Relaxed structures from a DFT study of W on Al's site in Y3Al5O12 (Ia-3d)

They can include metastable forms and reference structures, such as a clean host or a free molecule. Learned potentials proposed many of the starting structures, and made any amorphous part.

A periodic cell (Al39O96WY24, charge -1, atomic moments summing to 2 μB), relaxed in r2SCAN:
160
Lattice="0 0 -12.0104 0 12.0104 0 12.0104 0 0" pbc="T T T"
Al 8.857 1.592 -11.973
Y 9.01 4.545 -12.004
Al 6.005 6.015 -12.005
Al 9.008 7.53 -11.998
Al 6.009 12.008 -12.005
O 5.39 1.797 -11.643
O 6.594 4.235 -11.624
O 0.661 7.748 -11.624
O 7.748 0.386 -11.35
O 4.216 5.635 -11.407
O 10.231 6.4 -11.393
O 11.302 10.024 -11.43
O 1.853 11.599 -11.357
O 9.568 2.673 -10.778
O 2.403 3.364 -10.797
O 8.413 8.65 -10.778
O 3.628 9.353 -10.787
Al 5.991 3.011 -10.508
Y 11.992 2.993 -10.518
Y 6.034 9.016 -10.513
Al 0.038 8.857 -10.419
O 11.6 0.653 -10.159
O 0.367 5.389 -10.213
O 6.369 6.618 -10.216
O 5.614 11.396 -10.221
O 3.365 1.213 -9.608
O 8.633 4.807 -9.597
O 2.637 7.206 -9.597
O 9.373 10.796 -9.561
O 7.207 2.412 -9.374
O 4.781 3.611 -9.375
O 10.806 8.325 -9.292
O 1.233 9.567 -9.337
Al 2.999 2.998 -9.012
Al 8.994 3.013 -8.994
Al 1.503 5.99 -8.999
Y 4.501 6.006 -9.012
Al 7.499 6.016 -9
Y 10.505 6 -8.984
Al 3.017 8.993 -8.997
Al 9.013 9.01 -9.001
Y 1.491 11.991 -9.018
Al 4.497 12.009 -9.005
Y 7.502 11.998 -9.014
Al 10.489 12.009 -8.956
O 1.214 2.402 -8.646
O 10.79 3.608 -8.638
O 4.796 8.398 -8.631
O 7.22 9.613 -8.626
O 9.353 1.223 -8.383
O 2.636 4.781 -8.399
O 8.623 7.223 -8.382
O 3.372 10.789 -8.402
O 5.636 0.603 -7.796
O 6.366 5.398 -7.795
O 0.386 6.594 -7.776
O 11.651 11.392 -7.777
Al -0.001 3.005 -7.514
Y 6.007 2.998 -7.509
Y 0.007 9.009 -7.465
Al 6.007 9.006 -7.501
O 3.612 2.635 -7.23
O 8.398 3.379 -7.214
O 2.413 8.632 -7.203
O 9.615 9.375 -7.204
O 1.798 0.367 -6.621
O 10.226 5.64 -6.606
O 4.217 6.365 -6.612
O 7.795 11.641 -6.601
O 11.397 1.789 -6.396
O 0.604 4.215 -6.376
O 6.602 7.789 -6.371
O 5.405 10.225 -6.371
Al 6.016 0.005 -6.006
Al 12.009 0.005 -6.002
Al 3.012 1.502 -6.02
Y 9.017 1.498 -5.977
Y 2.999 4.5 -6.004
Al 9.007 4.509 -6.004
Al 0.006 6.004 -5.995
Al 6.004 6.003 -6.007
Al 3.012 7.498 -5.994
Y 9.006 7.512 -5.999
Y 3.026 10.504 -6.011
Al 9.009 10.51 -5.992
O 6.619 1.794 -5.642
O 5.399 4.216 -5.645
O 11.424 7.792 -5.623
O 0.618 10.23 -5.609
O 4.236 0.386 -5.416
O 7.789 5.639 -5.409
O 1.795 6.369 -5.392
O 10.229 11.636 -5.403
O 2.414 2.635 -4.804
O 9.615 3.385 -4.792
O 3.63 8.622 -4.787
O 8.384 9.371 -4.795
Al 6.017 3.01 -4.512
Y 12 2.996 -4.509
Al 0.014 9.007 -4.48
Y 6.012 9.005 -4.498
O 0.387 0.66 -4.262
O 11.643 5.409 -4.216
O 5.64 6.601 -4.221
O 6.388 11.423 -4.218
O 2.719 10.805 -3.686
O 8.652 1.232 -3.598
O 3.38 4.796 -3.613
O 9.371 7.215 -3.627
O 4.808 2.413 -3.378
O 7.225 3.628 -3.388
O 1.233 8.412 -3.36
O 10.776 9.584 -3.391
Al 1.592 0.037 -3.153
Y 4.547 0.007 -3.001
Al 7.532 0.013 -3.003
Al 3.014 3.016 -3.017
Al 9.011 3.01 -2.998
Y 1.499 6.033 -2.995
Al 4.51 6.006 -3.004
Y 7.513 6.011 -3.006
Al 10.511 6.018 -3.002
Al 3.011 9.012 -3
Al 9.003 9.002 -3.008
Y 10.551 11.955 -2.911
O 1.224 3.627 -2.657
O 10.797 2.449 -2.637
O 7.215 8.383 -2.64
O 4.807 9.615 -2.635
O 2.674 1.231 -2.442
O 9.376 4.807 -2.396
O 3.385 7.218 -2.397
O 8.62 10.775 -2.426
O 0.581 11.301 -1.987
O 6.402 0.617 -1.78
O 5.641 5.404 -1.785
O 11.637 6.607 -1.782
Y 6 3.025 -1.506
Al 0 3.054 -1.522
Al 6.019 9.008 -1.501
Y 11.956 9.099 -1.46
O 8.325 2.718 -1.205
O 3.609 3.372 -1.222
O 9.585 8.619 -1.235
O 2.451 9.373 -1.215
O 10.024 0.58 -0.709
O 1.79 5.613 -0.614
O 7.793 6.386 -0.588
O 4.235 11.65 -0.617
O 0.654 1.852 -0.411
O 11.393 4.234 -0.36
O 5.41 7.794 -0.369
O 6.608 10.228 -0.374
Y 9.1 10.549 -0.055
W 11.885 11.885 -0.126
Y 2.994 1.492 -0.019
Al 3.006 4.496 -0.001
Al 0.006 6.008 -0.002
Y 2.998 7.501 -0.012
Al 3.056 10.489 -0.001

A periodic cell (Al39O96WY24, charge -2, atomic moments summing to 1 μB), relaxed in r2SCAN:
160
Lattice="0 0 -12.0104 0 12.0104 0 12.0104 0 0" pbc="T T T"
Y 2.892 1.448 -11.957
Al 8.952 1.524 -11.998
Y 9.014 4.511 -11.996
Al 12.005 6.006 -12.007
Al 9.008 7.519 -12.006
Y 9.036 10.529 -11.981
W 0.154 0.15 -11.786
O 0.625 7.784 -11.653
O 5.418 1.785 -11.64
O 6.597 4.222 -11.638
O 11.332 10.15 -11.605
O 7.771 0.362 -11.378
O 4.223 5.623 -11.428
O 10.221 6.4 -11.392
O 2.057 11.421 -11.339
O 9.516 2.662 -10.79
O 2.441 3.399 -10.772
O 8.407 8.639 -10.78
O 3.707 9.278 -10.813
Y 0.05 2.884 -10.559
Al 5.989 3.004 -10.508
Y 6.018 8.985 -10.504
Al 12.007 8.966 -10.493
O 0.373 5.425 -10.23
O 6.372 6.608 -10.224
O 5.599 11.392 -10.232
O 11.349 0.857 -9.951
O 3.392 1.243 -9.597
O 8.622 4.803 -9.607
O 2.647 7.197 -9.617
O 9.339 10.791 -9.554
O 7.192 2.4 -9.366
O 4.798 3.632 -9.366
O 1.226 9.528 -9.379
O 10.787 8.391 -9.349
Y 1.396 0.019 -9.239
Al 2.999 2.996 -9.006
Al 8.993 3.004 -9.001
Al 1.503 5.993 -9.009
Y 4.498 5.995 -9.007
Al 7.502 6.014 -9.001
Y 10.516 5.976 -9.014
Al 3.007 9 -9.013
Al 9.001 9.002 -8.988
Al 4.455 11.996 -9.011
Y 7.455 12.005 -9.007
Al 10.41 11.997 -8.831
O 1.245 2.45 -8.618
O 10.762 3.613 -8.634
O 4.793 8.374 -8.62
O 7.202 9.601 -8.632
O 2.646 4.803 -8.377
O 8.632 7.22 -8.391
O 3.369 10.759 -8.404
O 9.255 1.209 -8.291
O 5.614 0.583 -7.793
O 6.372 5.415 -7.787
O 0.372 6.593 -7.789
O 11.605 11.324 -7.738
Y 5.993 2.999 -7.512
Al 11.997 2.996 -7.541
Y 0.017 9.019 -7.503
Al 5.994 9.001 -7.498
O 3.63 2.639 -7.209
O 8.37 3.396 -7.214
O 2.396 8.619 -7.216
O 9.59 9.372 -7.199
O 1.774 0.369 -6.553
O 10.216 5.645 -6.611
O 4.223 6.371 -6.596
O 7.772 11.619 -6.586
O 11.389 1.777 -6.402
O 0.584 4.214 -6.385
O 6.613 7.794 -6.367
O 5.397 10.214 -6.365
Al 2.998 1.497 -6.015
Y 8.984 1.504 -5.987
Y 3 4.495 -6.016
Al 9.001 4.513 -6.013
Al 6.008 6.007 -6.003
Al 12.005 6.003 -6.013
Al 3.005 7.501 -6.003
Y 9.013 7.512 -6.001
Y 2.987 10.521 -6.046
Al 9.003 10.511 -5.981
Al 0.005 12.001 -6.004
Al 5.996 12.003 -6.005
O 6.606 1.784 -5.638
O 5.413 4.222 -5.637
O 11.407 7.794 -5.633
O 0.618 10.214 -5.61
O 4.225 0.373 -5.412
O 7.794 5.645 -5.396
O 1.787 6.368 -5.404
O 10.213 11.645 -5.381
O 2.399 2.642 -4.806
O 9.601 3.381 -4.805
O 3.62 8.629 -4.798
O 8.403 9.374 -4.775
Al 6.009 3.005 -4.509
Y 12.008 2.992 -4.545
Al 0.004 9.002 -4.492
Y 6.011 9.011 -4.502
O 0.355 0.621 -4.211
O 11.628 5.416 -4.232
O 5.646 6.61 -4.217
O 6.385 11.405 -4.214
O 8.645 1.227 -3.602
O 3.391 4.786 -3.633
O 9.38 7.229 -3.611
O 2.667 10.784 -3.622
O 4.799 2.397 -3.385
O 7.218 3.616 -3.382
O 1.23 8.398 -3.376
O 10.803 9.604 -3.36
Y 4.516 0.013 -3.002
Al 7.526 0.003 -3.005
Al 3.002 2.999 -3.011
Al 8.997 3.019 -3.01
Y 1.507 6.012 -3.024
Al 4.515 5.989 -3.012
Y 7.514 6.01 -3.001
Al 10.513 6.021 -3.008
Al 3.026 8.993 -3.023
Al 9.022 9.015 -2.993
Al 1.523 12.001 -3.038
Y 10.541 0.032 -2.937
O 10.78 2.455 -2.668
O 1.209 3.688 -2.72
O 7.238 8.396 -2.637
O 4.817 9.589 -2.641
O 2.647 1.213 -2.46
O 9.371 4.809 -2.415
O 3.383 7.195 -2.417
O 8.654 10.799 -2.401
O 6.412 0.624 -1.793
O 5.648 5.393 -1.796
O 11.649 6.619 -1.797
O 0.429 11.331 -1.835
Al 11.982 3.153 -1.585
Y 5.982 2.993 -1.495
Y 0.038 9.047 -1.482
Al 6.032 8.998 -1.502
O 8.385 2.661 -1.222
O 3.608 3.368 -1.243
O 9.605 8.645 -1.212
O 2.473 9.322 -1.239
O 4.302 11.615 -0.69
O 10.146 0.414 -0.635
O 0.727 1.986 -0.592
O 1.781 5.606 -0.618
O 7.796 6.382 -0.602
O 11.341 4.27 -0.395
O 5.425 7.775 -0.389
O 6.631 10.209 -0.365
Al 3.2 10.408 -0.06
Al 6.011 0.005 -0.007
Al 3.006 4.474 -0.016
Al 6.009 5.998 -0.006
Y 3.001 7.461 -0.004

A periodic cell (Al39O96WY24, atomic moments summing to 2.8 μB), relaxed in r2SCAN:
160
Lattice="0 0 -12.0104 0 12.0104 0 12.0104 0 0" pbc="T T T"
Y 3.044 1.513 -11.988
Y 9.008 4.514 -12.007
Al 3.07 10.491 -12.006
O 5.401 1.794 -11.639
O 6.606 4.222 -11.639
O 0.629 7.765 -11.643
O 11.29 10.071 -11.635
O 7.765 0.368 -11.382
O 4.22 5.639 -11.409
O 10.225 6.39 -11.4
O 1.94 11.634 -11.29
O 9.599 2.624 -10.803
O 2.429 3.389 -10.774
O 8.401 8.639 -10.791
O 3.638 9.348 -10.793
Y 0.022 3.044 -10.497
Al 6.004 3.011 -10.505
Al 12.006 8.941 -10.492
Y 6.006 8.996 -10.504
O 0.371 5.401 -10.216
O 6.374 6.611 -10.221
O 5.621 11.399 -10.225
O 11.635 0.721 -10.071
O 3.389 1.236 -9.582
O 8.638 4.79 -9.614
O 2.633 7.217 -9.61
O 9.386 10.804 -9.6
O 7.218 2.401 -9.378
O 4.8 3.623 -9.369
O 1.207 9.599 -9.387
O 10.792 8.373 -9.349
Y 1.512 0.022 -8.967
Al 3.017 3.017 -8.993
Al 9.004 3.002 -9.008
Al 1.505 6.004 -8.999
Y 4.505 6.008 -9.003
Al 7.505 6.003 -9.007
Y 10.504 6.005 -8.996
Al 3.002 9.004 -9.009
Al 9.009 9.008 -9.004
Al 4.503 12.009 -9.002
Y 7.496 12.006 -9.009
Al 10.492 0.005 -8.942
O 1.237 2.429 -8.622
O 10.791 3.61 -8.639
O 4.791 8.399 -8.631
O 7.22 9.614 -8.638
O 9.348 1.218 -8.373
O 2.642 4.8 -8.387
O 8.631 7.219 -8.399
O 3.371 10.791 -8.401
O 5.64 0.601 -7.791
O 6.375 5.402 -7.791
O 0.372 6.606 -7.789
O 11.643 11.381 -7.766
Al -0.001 3.009 -7.508
Y 6.008 3.007 -7.505
Y 0.004 9.008 -7.496
Al 6.007 9.006 -7.505
O 3.624 2.641 -7.211
O 8.399 3.379 -7.219
O 2.396 8.637 -7.22
O 9.61 9.378 -7.218
O 1.794 0.371 -6.61
O 10.222 5.636 -6.611
O 4.22 6.375 -6.609
O 7.788 11.638 -6.606
O 11.4 1.785 -6.39
O 0.601 4.22 -6.371
O 6.609 7.791 -6.375
O 5.399 10.221 -6.374
Al 0 0 -6.005
Al 6.005 0 -6.005
Al 3.011 1.505 -6.007
Y 8.996 1.506 -6.005
Y 3.008 4.505 -6.002
Al 9.007 4.506 -6.003
Al 0 6.005 -6.005
Al 6.005 6.005 -6.005
Al 3.004 7.505 -6.007
Y 9.003 7.505 -6.008
Y 3.014 10.504 -6.006
Al 8.999 10.505 -6.004
O 6.611 1.789 -5.636
O 5.402 4.22 -5.636
O 11.409 7.791 -5.639
O 0.611 10.225 -5.621
O 4.222 0.372 -5.405
O 7.791 5.635 -5.402
O 1.789 6.374 -5.4
O 10.216 11.639 -5.401
O 2.401 2.632 -4.793
O 9.614 3.373 -4.79
O 3.612 8.631 -4.791
O 8.387 9.369 -4.8
Al 6.003 3.004 -4.506
Y 12.007 3.002 -4.514
Al 0.001 9.002 -4.503
Y 6.002 9.003 -4.505
O 0.368 0.629 -4.245
O 11.639 5.404 -4.222
O 5.636 6.609 -4.22
O 6.371 11.409 -4.22
O 8.639 1.219 -3.61
O 3.379 4.791 -3.612
O 9.368 7.21 -3.623
O 2.662 10.793 -3.638
O 4.79 2.396 -3.373
O 7.219 3.611 -3.38
O 1.22 8.401 -3.372
O 10.774 9.581 -3.389
Al 1.519 12.006 -3.069
Y 4.514 0.004 -3.002
Al 7.507 0.001 -3.009
Al 3.002 3.002 -3.007
Al 9.008 3.006 -3.002
Y 1.507 6.005 -3.015
Al 4.506 6.007 -3.004
Y 7.505 6.002 -3.008
Al 10.505 6.006 -3.011
Al 3.007 9.009 -3.002
Al 8.993 8.993 -3.017
Y 10.498 11.988 -3.043
O 1.218 3.638 -2.662
O 10.803 2.411 -2.624
O 7.211 8.387 -2.642
O 4.793 9.61 -2.632
O 2.624 1.207 -2.411
O 9.377 4.793 -2.401
O 3.373 7.22 -2.396
O 8.622 10.774 -2.429
O 0.376 11.289 -1.939
O 6.39 0.611 -1.785
O 5.636 5.399 -1.789
O 11.64 6.61 -1.794
Y 6.005 3.014 -1.507
Al 0.004 3.069 -1.519
Al 6.007 8.999 -1.505
Y 11.988 8.966 -1.513
O 8.372 2.662 -1.218
O 3.61 3.371 -1.22
O 9.582 8.622 -1.237
O 2.412 9.386 -1.207
O 10.071 0.376 -0.721
O 1.785 5.62 -0.611
O 7.791 6.371 -0.601
O 4.245 11.643 -0.629
O 0.721 1.939 -0.376
O 11.381 4.245 -0.368
O 5.405 7.788 -0.372
O 6.61 10.216 -0.371
W 0 0 0
Al 6.005 0 0
Al 8.941 1.519 -0.005
Al 3.009 4.503 -0.001
Al 0 6.005 0
Al 6.005 6.005 0
Y 3.002 7.497 -0.004
Al 9.001 7.507 0.001
Y 8.967 10.498 -0.023

A periodic cell (Al39O96WY24, charge +2, atomic moments summing to 1 μB), relaxed in r2SCAN:
160
Lattice="0 0 -12.0104 0 12.0104 0 12.0104 0 0" pbc="T T T"
Y 3.102 1.54 -11.999
Al 8.936 1.546 -11.972
Al 3.002 4.513 -12.009
Y 9.001 4.52 -12.007
O 5.402 1.794 -11.641
O 6.617 4.221 -11.642
O 0.609 7.777 -11.646
O 11.408 10.157 -11.634
O 1.804 11.605 -11.452
O 7.784 0.359 -11.408
O 4.217 5.636 -11.405
O 10.229 6.38 -11.405
O 9.633 2.631 -10.786
O 2.393 3.371 -10.798
O 8.399 8.639 -10.804
O 3.616 9.374 -10.797
Al 6.012 3.015 -10.506
Y 0.022 3.106 -10.477
Al 0.023 8.941 -10.474
Y 5.995 8.987 -10.498
O 11.624 0.616 -10.168
O 0.369 5.404 -10.216
O 6.372 6.613 -10.223
O 5.632 11.407 -10.231
O 3.358 1.203 -9.634
O 8.641 4.79 -9.613
O 2.625 7.23 -9.614
O 9.384 10.79 -9.637
O 7.229 2.395 -9.387
O 4.786 3.601 -9.381
O 10.795 8.39 -9.367
O 1.218 9.64 -9.388
Al 4.508 0.001 -9.014
Al 3.009 3.01 -9.003
Al 9.006 3.01 -9
Al 1.504 6.013 -8.996
Y 4.503 6.009 -9.004
Al 7.502 6.002 -9.007
Y 10.498 6.014 -8.986
Al 3.005 9.008 -9.003
Al 9.003 9.002 -9.003
Y 7.492 12.005 -8.996
Y 1.527 0.024 -8.891
Al 10.473 11.984 -8.944
O 1.214 2.392 -8.638
O 10.803 3.613 -8.637
O 4.787 8.41 -8.633
O 7.221 9.614 -8.642
O 9.367 1.214 -8.392
O 2.63 4.789 -8.406
O 8.632 7.222 -8.405
O 3.366 10.807 -8.399
O 5.631 0.605 -7.796
O 6.371 5.396 -7.794
O 0.369 6.617 -7.789
O 11.644 11.404 -7.777
Al 0.001 3.002 -7.499
Y 6.007 3.006 -7.508
Y 0.004 8.998 -7.493
Al 6.008 9.009 -7.502
O 3.605 2.626 -7.226
O 8.405 3.378 -7.22
O 2.394 8.643 -7.222
O 9.613 9.386 -7.227
O 1.794 0.37 -6.609
O 10.223 5.638 -6.61
O 4.217 6.374 -6.615
O 7.788 11.642 -6.618
O 11.406 1.781 -6.379
O 0.606 4.217 -6.375
O 6.614 7.794 -6.373
O 5.399 10.224 -6.372
Al 0 0 -6.006
Al 6.005 0 -6.005
Al 3.016 1.504 -5.999
Y 8.987 1.513 -6.016
Y 3.006 4.503 -6.005
Al 9.009 4.508 -6
Al 0 6.005 -6.005
Al 6.005 6.005 -6.005
Al 3.001 7.503 -6.011
Y 9.004 7.507 -6.006
Y 3.023 10.497 -5.995
Al 8.994 10.506 -6.012
O 6.611 1.787 -5.639
O 5.396 4.217 -5.638
O 11.404 7.794 -5.636
O 0.604 10.23 -5.632
O 4.222 0.368 -5.393
O 7.793 5.637 -5.396
O 1.787 6.373 -5.4
O 10.216 11.641 -5.402
O 2.397 2.624 -4.784
O 9.616 3.367 -4.789
O 3.605 8.633 -4.79
O 8.405 9.384 -4.784
Al 6.002 3.002 -4.509
Y 12.007 3.012 -4.518
Al -0.001 9.008 -4.512
Y 6.003 9.004 -4.503
O 0.366 0.606 -4.234
O 11.641 5.394 -4.222
O 5.639 6.614 -4.217
O 6.379 11.406 -4.214
O 8.644 1.204 -3.611
O 3.378 4.789 -3.606
O 9.38 7.222 -3.604
O 2.643 10.797 -3.619
O 4.789 2.397 -3.369
O 7.223 3.601 -3.378
O 1.207 8.398 -3.374
O 10.796 9.619 -3.373
Al 1.537 0.026 -3.067
Y 10.483 11.986 -3.12
Y 4.519 0.006 -3.014
Al 7.503 -0.001 -2.997
Al 3.007 3.009 -3.008
Al 9.005 3.003 -3.008
Y 1.512 5.997 -3.024
Al 4.508 6.009 -3.004
Y 7.507 6.002 -3.007
Al 10.506 5.997 -3.014
Al 3.004 9.001 -3.01
Al 9.001 9.001 -3.008
O 10.792 2.371 -2.623
O 1.215 3.621 -2.644
O 7.224 8.409 -2.629
O 4.782 9.615 -2.624
O 2.626 1.22 -2.374
O 9.385 4.78 -2.397
O 3.369 7.22 -2.398
O 8.652 10.807 -2.377
O 6.378 0.604 -1.78
O 5.637 5.398 -1.788
O 11.641 6.607 -1.795
O 0.386 11.395 -1.843
Y 6.015 3.023 -1.513
Al 11.987 3.069 -1.537
Y 11.988 8.904 -1.534
Al 5.998 8.996 -1.504
O 8.394 2.637 -1.214
O 3.612 3.372 -1.207
O 9.617 8.639 -1.212
O 2.377 9.379 -1.225
O 10.206 0.406 -0.558
O 1.781 5.63 -0.606
O 7.793 6.375 -0.606
O 4.226 11.651 -0.603
O 0.602 1.853 -0.377
O 11.401 4.233 -0.365
O 5.393 7.79 -0.368
O 6.608 10.216 -0.369
W 0 0 0
Al 6.005 0 0
Al 0 6.005 0
Al 6.005 6.005 0
Y 3.009 7.49 -0.004
Al 9.008 7.498 -0.002
Al 3.075 10.465 -0.039
Y 8.908 10.47 -0.012

A periodic cell (Al19O48WY12, charge +3), relaxed in HSE06:
80
Lattice="6.0052 6.0052 -6.0052 6.0052 6.0052 6.0052 6.0052 -6.0052 -6.0052" pbc="T T T"
O 11.635 0.546 -10.229
Al 10.469 -0.035 -8.938
O 13.216 2.385 -8.645
O 9.372 1.213 -8.4
Al 12 2.982 -7.5
O 8.373 3.382 -7.228
O 7.786 -0.359 -6.62
O 6.552 -4.221 -6.383
O 11.399 1.779 -6.366
O 12.612 4.203 -6.374
Al 8.989 -1.493 -6.018
Al 6.007 0 -6.007
Y 8.999 1.501 -6.025
Al 9.081 4.463 -6.043
Y 14.869 4.457 -6.027
O 6.603 1.784 -5.652
O 7.79 5.629 -5.461
O 10.21 -0.367 -5.407
O 13.796 6.361 -5.411
O 8.392 -2.638 -4.803
O 14.399 2.626 -4.797
O 9.619 3.366 -4.795
Y 6.028 -2.858 -4.457
Al 6.043 2.932 -4.465
Y 11.994 2.993 -4.507
O 6.374 -0.6 -4.205
O 12.367 0.596 -4.223
O 11.653 5.393 -4.228
O 8.632 1.21 -3.62
O 15.393 4.784 -3.64
O 9.374 7.209 -3.622
O 4.795 2.393 -3.368
O 7.228 3.638 -3.383
O 13.221 8.392 -3.381
Y 10.462 -0.02 -3.15
Al 3.004 -3.003 -3.004
Y 4.506 0.018 -2.994
Al 7.499 0.012 -2.984
Al 3.004 3.003 -3.004
Al 9.009 3.003 -3.004
Al 10.52 5.994 -3.025
Y 13.514 5.987 -3.015
Y 7.555 6.026 -2.859
O 4.797 -2.387 -2.628
O 10.791 2.367 -2.626
O 13.224 3.612 -2.641
O 8.644 -1.204 -2.386
O 2.625 1.221 -2.369
O 9.386 4.796 -2.389
O 6.365 0.613 -1.781
O 5.651 5.41 -1.786
O 11.645 6.605 -1.804
Y 6.025 3.013 -1.503
Al 11.976 3.074 -1.544
Y 11.991 8.862 -1.55
O 8.4 2.64 -1.214
O 3.619 3.379 -1.212
O 9.627 8.643 -1.206
O 4.222 -0.354 -0.598
O 7.809 6.372 -0.602
O 10.228 0.377 -0.548
O 11.416 4.221 -0.356
W 0.001 0 -0.001
Al 6.007 0 -0.002
Y 3.149 1.549 0.019
Al 8.938 1.542 0.034
Y 9.019 4.505 0.016
Al 6.006 6.006 -0.002
Al 9.03 7.498 0.01
O 5.406 1.802 0.365
O 6.619 4.226 0.357
O 11.466 10.227 0.375
O 10.232 6.363 0.611
O 9.645 2.624 1.22
Al 6.018 3.024 1.491
O 8.646 4.793 2.392
O 4.803 3.62 2.637
Al 7.548 6.041 2.929
Al 3.004 3.003 3.001
O 6.383 5.461 4.22

A periodic cell (Al19O48WY12, charge +2, net moment 1 μB), relaxed in HSE06:
80
Lattice="6.0052 6.0052 -6.0052 6.0052 6.0052 6.0052 6.0052 -6.0052 -6.0052" pbc="T T T"
O 11.638 0.607 -10.174
Al 10.481 -0.027 -8.952
O 13.226 2.397 -8.638
O 9.364 1.205 -8.397
Al 12.004 2.987 -7.504
O 8.388 3.368 -7.229
O 7.788 -0.372 -6.62
O 6.599 -4.161 -6.374
O 11.402 1.777 -6.375
O 12.615 4.202 -6.372
Al 8.995 -1.5 -6.015
Y 8.996 1.494 -6.023
Al 9.075 4.46 -6.042
Y 14.911 4.459 -6.022
O 6.614 1.769 -5.648
O 7.8 5.604 -5.456
O 10.212 -0.37 -5.404
O 13.795 6.356 -5.408
O 8.404 -2.634 -4.794
O 14.405 2.625 -4.801
O 9.622 3.358 -4.799
Y 6.029 -2.902 -4.471
Al 6.026 2.934 -4.477
Y 11.997 2.988 -4.509
O 6.376 -0.607 -4.207
O 12.373 0.602 -4.235
O 11.646 5.393 -4.229
O 8.641 1.205 -3.615
O 15.391 4.783 -3.629
O 9.364 7.201 -3.627
O 4.794 2.38 -3.359
O 7.222 3.621 -3.383
O 13.222 8.391 -3.382
Y 10.483 -0.03 -3.128
Y 4.507 0.009 -2.998
Al 7.506 0.003 -2.989
Al 9.008 2.998 -3.006
Al 10.512 5.993 -3.023
Y 13.511 5.987 -3.014
Al 9.008 9.003 -3.006
Y 7.533 6.026 -2.885
O 13.222 3.616 -2.654
O 4.795 -2.395 -2.63
O 10.795 2.376 -2.629
O 8.653 -1.205 -2.385
O 2.625 1.213 -2.383
O 9.376 4.792 -2.397
O 6.372 0.604 -1.784
O 5.643 5.394 -1.778
O 11.642 6.603 -1.805
Y 6.02 3.008 -1.505
Al 11.991 3.063 -1.535
Y 11.989 8.898 -1.539
O 8.396 2.639 -1.213
O 3.612 3.37 -1.212
O 9.614 8.63 -1.217
O 4.221 -0.359 -0.604
O 10.217 0.392 -0.556
O 7.805 6.365 -0.609
O 11.403 4.226 -0.363
Al 6.006 -0.004 -0.004
Y 3.106 1.538 0.01
Al 8.942 1.536 0.03
Y 9.021 4.503 0.011
Al 6.006 6.001 -0.004
Al 12.011 6.001 -0.003
Al 9.022 7.495 0.003
W 12.011 12.006 -0.003
O 5.402 1.794 0.359
O 6.615 4.218 0.362
O 11.418 10.157 0.363
O 10.229 6.368 0.608
O 9.629 2.629 1.217
Al 6.013 3.01 1.491
O 8.653 4.791 2.384
O 4.791 3.599 2.627
Al 7.535 6.023 2.94
Al 9.008 2.998 2.999
Al 9.008 9.003 2.999
O 6.378 5.39 4.162

A periodic cell (Al19O48WY12, charge +1, net moment 2 μB), relaxed in HSE06:
80
Lattice="6.0052 6.0052 -6.0052 6.0052 6.0052 6.0052 6.0052 -6.0052 -6.0052" pbc="T T T"
O 11.65 0.684 -10.097
Al 10.492 0.001 -8.946
O 13.238 2.416 -8.628
O 9.351 1.213 -8.38
Al 12.009 2.997 -7.505
O 8.402 3.378 -7.219
O 7.788 -0.374 -6.613
O 6.634 -4.142 -6.382
O 11.403 1.784 -6.383
O 12.615 4.209 -6.368
Al 8.998 -1.5 -6.008
Al 6.006 0 -6.007
Y 8.997 1.496 -6.014
Al 9.069 4.48 -6.022
Y 14.931 4.479 -6.026
O 6.618 1.779 -5.649
O 10.213 -0.367 -5.402
O 7.863 5.626 -5.372
O 13.786 6.364 -5.396
O 8.402 -2.636 -4.794
O 14.413 2.638 -4.798
O 9.63 3.355 -4.797
Y 6.02 -2.94 -4.474
Al 6.014 2.941 -4.48
Y 12.002 2.99 -4.507
O 6.372 -0.599 -4.209
O 12.378 0.622 -4.243
O 11.637 5.4 -4.225
O 8.641 1.214 -3.611
O 15.397 4.799 -3.612
O 9.374 7.217 -3.609
O 4.793 2.379 -3.35
O 7.215 3.611 -3.38
O 13.224 8.401 -3.379
Y 10.495 -0.027 -3.086
Al 3.004 -3.003 -3.005
Y 4.506 0.007 -2.998
Al 7.509 0.005 -2.997
Al 3.004 3.003 -3.004
Al 9.01 3.003 -3.004
Al 10.509 6 -3.012
Y 13.507 5.999 -3.01
Y 7.525 6.032 -2.923
O 13.226 3.628 -2.657
O 4.795 -2.396 -2.631
O 10.802 2.394 -2.628
O 8.644 -1.211 -2.4
O 2.622 1.207 -2.396
O 9.377 4.792 -2.398
O 6.38 0.605 -1.784
O 5.641 5.384 -1.766
O 11.644 6.606 -1.799
Y 6.017 3.017 -1.496
Al 12.004 3.065 -1.529
Y 11.998 8.945 -1.538
O 8.388 2.65 -1.212
O 3.606 3.369 -1.211
O 9.616 8.643 -1.215
O 4.232 -0.36 -0.614
O 10.156 0.379 -0.637
O 7.805 6.374 -0.607
O 11.4 4.227 -0.36
W 0.002 0.001 -0.003
Al 6.006 0 -0.001
Y 3.088 1.528 0.017
Al 8.95 1.524 0.013
Y 9.022 4.51 0.005
Al 6.007 6.006 -0.001
Al 9.02 7.507 0
O 5.403 1.796 0.36
O 6.617 4.222 0.375
O 11.385 10.148 0.373
O 10.23 6.381 0.605
O 9.616 2.626 1.21
Al 6.01 3.009 1.496
O 8.668 4.792 2.37
O 4.78 3.591 2.619
Al 7.527 6.005 2.937
Al 3.004 3.003 3.001
O 6.37 5.321 4.088
